Relaxed structures: WPdSi

In WPdSi, a fraction x of the W atoms was replaced by Hf. Every composition used one cell of 12 atoms with 4 of these sites, and the atoms and the lattice relaxed.

WPdSi (Pnma), relaxed in SCAN+rVV10 (VASP) (doubtful: it relaxed to a cell whose proportions differ from the given one's by over 8%):
{"group": "Pnma", "cell": {"a": 6.508, "b": 3.551, "c": 7.386}, "sites": [["Pd", "4c", 0.1459, 0.25, 0.4292], ["Si", "4c", 0.2198, 0.75, 0.6376], ["W", "4c", 0.0242, 0.25, 0.8648]]}

HfW3Pd4Si4 (Pm), relaxed in r2SCAN (VASP):
{"group": "Pm", "cell": {"a": 6.454, "b": 3.672, "c": 7.472, "beta": 90.7}, "sites": [["Hf", "1b", 0.5228, 0.5, 0.3398], ["Pd", "1a", 0.358, 0, 0.0694], ["Pd", "1a", 0.8453, 0, 0.4376], ["Pd", "1b", 0.1417, 0.5, 0.5665], ["Pd", "1b", 0.65, 0.5, 0.9338], ["Si", "1a", 0.2136, 0, 0.3679], ["Si", "1a", 0.7418, 0, 0.1295], ["Si", "1b", 0.2767, 0.5, 0.8619], ["Si", "1b", 0.772, 0.5, 0.6416], ["W", "1a", 0.4668, 0, 0.656], ["W", "1a", 0.9823, 0, 0.8558], ["W", "1b", 0.0291, 0.5, 0.1401]]}

HfW3Pd4Si4 (Pm), relaxed in HSE06 (our DFT code):
{"group": "Pm", "cell": {"a": 6.467, "b": 3.649, "c": 7.462, "beta": 90.69}, "sites": [["Hf", "1b", 0.5219, 0.5, 0.3407], ["Pd", "1a", 0.3568, 0, 0.0686], ["Pd", "1a", 0.8457, 0, 0.4379], ["Pd", "1b", 0.1409, 0.5, 0.5676], ["Pd", "1b", 0.6519, 0.5, 0.933], ["Si", "1a", 0.2116, 0, 0.368], ["Si", "1a", 0.7401, 0, 0.1297], ["Si", "1b", 0.2796, 0.5, 0.8609], ["Si", "1b", 0.7734, 0.5, 0.6419], ["W", "1a", 0.4662, 0, 0.6555], ["W", "1a", 0.9829, 0, 0.8582], ["W", "1b", 0.0291, 0.5, 0.138]]}

HfW3Pd4Si4 (Pm), relaxed in HSE12 (our DFT code):
{"group": "Pm", "cell": {"a": 6.468, "b": 3.638, "c": 7.454, "beta": 90.7}, "sites": [["Hf", "1b", 0.5216, 0.5, 0.3412], ["Pd", "1a", 0.3566, 0, 0.0682], ["Pd", "1a", 0.8457, 0, 0.4377], ["Pd", "1b", 0.1405, 0.5, 0.5678], ["Pd", "1b", 0.6523, 0.5, 0.9331], ["Si", "1a", 0.2112, 0, 0.3678], ["Si", "1a", 0.7399, 0, 0.1296], ["Si", "1b", 0.2804, 0.5, 0.8606], ["Si", "1b", 0.7737, 0.5, 0.6423], ["W", "1a", 0.466, 0, 0.6553], ["W", "1a", 0.9829, 0, 0.8585], ["W", "1b", 0.0292, 0.5, 0.138]]}

HfWPd2Si2 (Pmn21), relaxed in SCAN+rVV10 (VASP):
{"group": "Pmn2_1", "cell": {"a": 3.679, "b": 6.449, "c": 7.45}, "sites": [["Hf", "2a", 0, 0.7695, 0.8371], ["Pd", "2a", 0, 0.389, 0.0677], ["Pd", "2a", 0, 0.9057, 0.4394], ["Si", "2a", 0, 0.006, 0.135], ["Si", "2a", 0, 0.5376, 0.3678], ["W", "2a", 0, 0.2852, 0.653]]}

HfWPd2Si2 (Pmn21), relaxed in r2SCAN (VASP):
{"group": "Pmn2_1", "cell": {"a": 3.724, "b": 6.473, "c": 7.499}, "sites": [["Hf", "2a", 0, 0.7711, 0.8337], ["Pd", "2a", 0, 0.3893, 0.0665], ["Pd", "2a", 0, 0.9047, 0.4404], ["Si", "2a", 0, 0.0024, 0.1347], ["Si", "2a", 0, 0.5337, 0.3689], ["W", "2a", 0, 0.2856, 0.6558]]}

HfWPd2Si2 (Pmn21), relaxed in HSE06 (our DFT code):
{"group": "Pmn2_1", "cell": {"a": 3.709, "b": 6.487, "c": 7.489}, "sites": [["Hf", "2a", 0, 0.7702, 0.8342], ["Pd", "2a", 0, 0.3901, 0.0659], ["Pd", "2a", 0, 0.9053, 0.4409], ["Si", "2a", 0, 0.0024, 0.135], ["Si", "2a", 0, 0.536, 0.3685], ["W", "2a", 0, 0.286, 0.6556]]}

HfWPd2Si2 (Pmn21), relaxed in HSE12 (our DFT code):
{"group": "Pmn2_1", "cell": {"a": 3.701, "b": 6.49, "c": 7.478}, "sites": [["Hf", "2a", 0, 0.7699, 0.8343], ["Pd", "2a", 0, 0.3902, 0.0655], ["Pd", "2a", 0, 0.9058, 0.4411], ["Si", "2a", 0, 0.0022, 0.135], ["Si", "2a", 0, 0.5367, 0.3682], ["W", "2a", 0, 0.2864, 0.6558]]}

Hf3WPd4Si4 (Pm), relaxed in r2SCAN (VASP):
{"group": "Pm", "cell": {"a": 6.483, "b": 3.827, "c": 7.5, "beta": 90.65}, "sites": [["Hf", "1a", 0.0331, 0, 0.8258], ["Hf", "1a", 0.5261, 0, 0.669], ["Hf", "1b", 0.9729, 0.5, 0.1814], ["Pd", "1a", 0.1405, 0, 0.4386], ["Pd", "1a", 0.6476, 0, 0.0599], ["Pd", "1b", 0.3545, 0.5, 0.934], ["Pd", "1b", 0.8512, 0.5, 0.5634], ["Si", "1a", 0.2776, 0, 0.1363], ["Si", "1a", 0.7491, 0, 0.3685], ["Si", "1b", 0.2388, 0.5, 0.613], ["Si", "1b", 0.7389, 0.5, 0.8762], ["W", "1b", 0.4699, 0.5, 0.3341]]}

Hf3WPd4Si4 (Pm), relaxed in HSE06 (our DFT code):
{"group": "Pm", "cell": {"a": 6.487, "b": 3.835, "c": 7.483, "beta": 90.63}, "sites": [["Hf", "1a", 0.033, 0, 0.8251], ["Hf", "1a", 0.5255, 0, 0.6699], ["Hf", "1b", 0.9723, 0.5, 0.1825], ["Pd", "1a", 0.1414, 0, 0.4389], ["Pd", "1a", 0.6465, 0, 0.0605], ["Pd", "1b", 0.3556, 0.5, 0.9355], ["Pd", "1b", 0.8511, 0.5, 0.5624], ["Si", "1a", 0.2779, 0, 0.1366], ["Si", "1a", 0.7477, 0, 0.3687], ["Si", "1b", 0.2393, 0.5, 0.6104], ["Si", "1b", 0.7391, 0.5, 0.877], ["W", "1b", 0.4706, 0.5, 0.3325]]}

Hf3WPd4Si4 (Pm), relaxed in HSE12 (our DFT code):
{"group": "Pm", "cell": {"a": 6.48, "b": 3.835, "c": 7.469, "beta": 90.62}, "sites": [["Hf", "1a", 0.0331, 0, 0.8249], ["Hf", "1a", 0.5255, 0, 0.6706], ["Hf", "1b", 0.972, 0.5, 0.1829], ["Pd", "1a", 0.1412, 0, 0.4391], ["Pd", "1a", 0.6459, 0, 0.0608], ["Pd", "1b", 0.3561, 0.5, 0.9358], ["Pd", "1b", 0.8514, 0.5, 0.562], ["Si", "1a", 0.2774, 0, 0.1366], ["Si", "1a", 0.747, 0, 0.3687], ["Si", "1b", 0.2399, 0.5, 0.6096], ["Si", "1b", 0.7396, 0.5, 0.8771], ["W", "1b", 0.4708, 0.5, 0.3318]]}

HfPdSi (Pnma), relaxed in PBEsol (our DFT code):
{"group": "Pnma", "cell": {"a": 6.527, "b": 3.85, "c": 7.526}, "sites": [["Hf", "4c", 0.0275, 0.25, 0.8212], ["Pd", "4c", 0.1426, 0.25, 0.4384], ["Si", "4c", 0.2405, 0.75, 0.6244]]}

HfPdSi (Pnma), relaxed in HSE12 (our DFT code):
{"group": "Pnma", "cell": {"a": 6.583, "b": 3.87, "c": 7.545}, "sites": [["Hf", "4c", 0.0268, 0.25, 0.8197], ["Pd", "4c", 0.1424, 0.25, 0.4384], ["Si", "4c", 0.2419, 0.75, 0.6237]]}
